Relaxed structures: CaMgPO4F

Shear strain was applied to CaMgPO4F between [100] and [010]. The strain is the decrease of the right angle between them, in hundredths of a radian. Indices refer to the conventional cell of the ordered crystal (C2/c). Only the atoms relaxed in the strained cells.

CaMgPO4F (C2/c), +1.12% shear strain between [100] and [010], relaxed in r2SCAN:
{"group": "P-1", "cell": {"a": 5.419, "b": 5.478, "c": 6.917, "alpha": 103.35, "beta": 103.09, "gamma": 106.54}, "sites": [["Ca", "2i", 0.3407, 0.6663, 0.2404], ["F", "2i", 0.0868, 0.9188, 0.2504], ["Mg", "1a", 0, 0, 0], ["Mg", "1b", 0, 0, 0.5], ["O", "2i", 0.106, 0.67, 0.8677], ["O", "2i", 0.2587, 0.3996, 0.5944], ["O", "2i", 0.3263, 0.8842, 0.6307], ["O", "2i", 0.4041, 0.2556, 0.0859], ["P", "2i", 0.3188, 0.6772, 0.7501]]}

CaMgPO4F (C2/c), +1.12% shear strain between [100] and [010], relaxed in PBEsol:
{"group": "P-1", "cell": {"a": 5.415, "b": 5.474, "c": 6.93, "alpha": 103.34, "beta": 103.08, "gamma": 106.5}, "sites": [["Ca", "2i", 0.3453, 0.6691, 0.23], ["F", "2i", 0.093, 0.9207, 0.2515], ["Mg", "1a", 0, 0, 0], ["Mg", "1b", 0, 0, 0.5], ["O", "2i", 0.1004, 0.6665, 0.8676], ["O", "2i", 0.2619, 0.3965, 0.5985], ["O", "2i", 0.3251, 0.8834, 0.632], ["O", "2i", 0.4061, 0.2549, 0.0802], ["P", "2i", 0.3169, 0.6755, 0.7514]]}

CaMgPO4F (C2/c), +2.25% shear strain between [100] and [010], relaxed in r2SCAN:
{"group": "P-1", "cell": {"a": 5.39, "b": 5.507, "c": 6.918, "alpha": 103.48, "beta": 102.95, "gamma": 106.55}, "sites": [["Ca", "2i", 0.343, 0.6681, 0.2345], ["F", "2i", 0.0883, 0.9199, 0.2505], ["Mg", "1a", 0, 0, 0], ["Mg", "1b", 0, 0, 0.5], ["O", "2i", 0.1019, 0.669, 0.8666], ["O", "2i", 0.2594, 0.3989, 0.5966], ["O", "2i", 0.3254, 0.8814, 0.6303], ["O", "2i", 0.4058, 0.2548, 0.0833], ["P", "2i", 0.3172, 0.676, 0.7498]]}

CaMgPO4F (C2/c), +2.25% shear strain between [100] and [010], relaxed in PBEsol:
{"group": "P-1", "cell": {"a": 5.386, "b": 5.503, "c": 6.93, "alpha": 103.47, "beta": 102.95, "gamma": 106.5}, "sites": [["Ca", "2i", 0.3474, 0.6701, 0.2251], ["F", "2i", 0.0941, 0.9212, 0.2514], ["Mg", "1a", 0, 0, 0], ["Mg", "1b", 0, 0, 0.5], ["O", "2i", 0.0961, 0.6657, 0.8664], ["O", "2i", 0.2621, 0.3969, 0.5998], ["O", "2i", 0.3243, 0.882, 0.6323], ["O", "2i", 0.4082, 0.2541, 0.0778], ["P", "2i", 0.3151, 0.675, 0.7511]]}

CaMgPO4F (C2/c), +3.38% shear strain between [100] and [010], relaxed in r2SCAN:
{"group": "P-1", "cell": {"a": 5.36, "b": 5.537, "c": 6.918, "alpha": 103.61, "beta": 102.82, "gamma": 106.55}, "sites": [["Ca", "2i", 0.3447, 0.6694, 0.23], ["F", "2i", 0.0892, 0.9205, 0.2504], ["Mg", "1a", 0, 0, 0], ["Mg", "1b", 0, 0, 0.5], ["O", "2i", 0.0984, 0.6682, 0.8656], ["O", "2i", 0.2599, 0.3986, 0.5982], ["O", "2i", 0.3249, 0.8791, 0.6301], ["O", "2i", 0.4071, 0.2542, 0.0813], ["P", "2i", 0.3159, 0.6752, 0.7495]]}

CaMgPO4F (C2/c), +3.38% shear strain between [100] and [010], relaxed in PBEsol:
{"group": "P-1", "cell": {"a": 5.356, "b": 5.533, "c": 6.93, "alpha": 103.6, "beta": 102.82, "gamma": 106.51}, "sites": [["Ca", "2i", 0.3484, 0.6708, 0.222], ["F", "2i", 0.0944, 0.9213, 0.2512], ["Mg", "1a", 0, 0, 0], ["Mg", "1b", 0, 0, 0.5], ["O", "2i", 0.0931, 0.6652, 0.8655], ["O", "2i", 0.2623, 0.397, 0.6007], ["O", "2i", 0.324, 0.8802, 0.6321], ["O", "2i", 0.409, 0.2539, 0.0766], ["P", "2i", 0.3142, 0.6744, 0.7506]]}
